Relaxed structures: La2WMoN6

Hydrostatic pressure was applied to La2WMoN6. The atoms and the lattice relaxed at each pressure.

La2WMoN6 (Pmm2), unstable to distortion according to a learned potential, relaxed in SCAN (VASP):
{"group": "Pmm2", "cell": {"a": 3.879, "b": 7.764, "c": 4.515}, "sites": [["La", "2h", 0.5, 0.2502, 0.6547], ["Mo", "1b", 0, 0.5, 0.1963], ["N", "1a", 0, 0, 0.8014], ["N", "1b", 0, 0.5, 0.8051], ["N", "1c", 0.5, 0, 0.3031], ["N", "1d", 0.5, 0.5, 0.3058], ["N", "2g", 0, 0.2496, 0.304], ["W", "1a", 0, 0, 0.1984]]}

La2WMoN6 (Pmm2), at 2.5 GPa, relaxed in PBE (VASP):
{"group": "Pmm2", "cell": {"a": 3.921, "b": 7.844, "c": 4.326}, "sites": [["La", "2h", 0.5, 0.2503, 0.6715], ["Mo", "1b", 0, 0.5, 0.2033], ["N", "1a", 0, 0, 0.7851], ["N", "1b", 0, 0.5, 0.7926], ["N", "1c", 0.5, 0, 0.2966], ["N", "1d", 0.5, 0.5, 0.3023], ["N", "2g", 0, 0.25, 0.2992], ["W", "1a", 0, 0, 0.206]]}

La2WMoN6 (Pmm2), at 5 GPa, relaxed in PBE (VASP):
{"group": "Pmm2", "cell": {"a": 3.928, "b": 7.857, "c": 4.197}, "sites": [["La", "2h", 0.5, 0.2504, 0.6862], ["Mo", "1b", 0, 0.5, 0.2076], ["N", "1a", 0, 0, 0.7753], ["N", "1b", 0, 0.5, 0.7827], ["N", "1c", 0.5, 0, 0.2916], ["N", "1d", 0.5, 0.5, 0.2973], ["N", "2g", 0, 0.2501, 0.2944], ["W", "1a", 0, 0, 0.2116]]}

La2WMoN6 (Pmm2), at 10 GPa, relaxed in PBE (VASP):
{"group": "Pmm2", "cell": {"a": 3.916, "b": 7.831, "c": 4.095}, "sites": [["La", "2h", 0.5, 0.2507, 0.7005], ["Mo", "1b", 0, 0.5, 0.2109], ["N", "1a", 0, 0, 0.7672], ["N", "1b", 0, 0.5, 0.7734], ["N", "1c", 0.5, 0, 0.2873], ["N", "1d", 0.5, 0.5, 0.2915], ["N", "2g", 0, 0.2503, 0.2898], ["W", "1a", 0, 0, 0.2165]]}

La2WMoN6 (Pmm2), at 10 GPa, relaxed in SCAN (VASP):
{"group": "Pmm2", "cell": {"a": 3.894, "b": 7.789, "c": 4.1}, "sites": [["La", "2h", 0.5, 0.2505, 0.6989], ["Mo", "1b", 0, 0.5, 0.2088], ["N", "1a", 0, 0, 0.7706], ["N", "1b", 0, 0.5, 0.7747], ["N", "1c", 0.5, 0, 0.289], ["N", "1d", 0.5, 0.5, 0.2923], ["N", "2g", 0, 0.25, 0.2906], ["W", "1a", 0, 0, 0.2132]]}
